Crystal record: HfGa8 (I4/mmm)

HfGa8 was modelled from TiGa8 (I4/mmm; itself made from TiPt8 by substitution) by replacing Ti by Hf.

Method
We optimised the atoms and lattice with plane-wave PBE in GPAW, keeping the symmetry. For comparison we relaxed it with the machine-learned potential PET-OMAD-S.

Computing times, on virtual CPUs of a shared server
Method | k-points | One run
PBE (GPAW) | 8×8×8 | 2.8 min on 2 CPUs
r2SCAN (GPAW) | 8×8×8 | 4.8 min on 4 CPUs
PET-OMAD-S | n/a | under 1 s on 1 CPU
One run is the wall time to compute the 9-atom cell from scratch, at fixed geometry with those k-points, plus any analysis of its bands, orbitals and charges, which differs between methods.

A machine-learned potential finds that this structure, once disturbed, distorts and gains at least 49 meV per atom. The density of states is a broadened average over interpolated bands, and can be 20% or more from the value at the Fermi level itself.

Properties
Property | Method and value
Formation energy (eV/atom) | PBE gives −0.053, PET-OMAD-S gives −0.088
Volume per atom (Å³) | PBE gives 18.27, PET-OMAD-S gives 17.13
Density of states at E_F (states/eV per atom) | PBE gives 0.51

It has no band gap in PBE, and the states at the Fermi level are mainly Ga p, Hf d and Ga s.

Stability
At 0 K, PET-OMAD-S finds it unstable against strain.

Structure
The crystal is tetragonal (I4/mmm). Its primitive cell in POSCAR format:
HfGa8
1.0
-4.564 4.564 1.9739
4.564 -4.564 1.9739
4.564 4.564 -1.9739
Hf Ga
1 8
Direct
0 0 0
0.3318 0.3318 0.6635
0.6682 0.6682 0.3365
0.6682 0.3318 0
0 0.6684 0.6684
0.3316 0 0.3316
0.6684 0 0.6684
0 0.3316 0.3316
0.3318 0.6682 0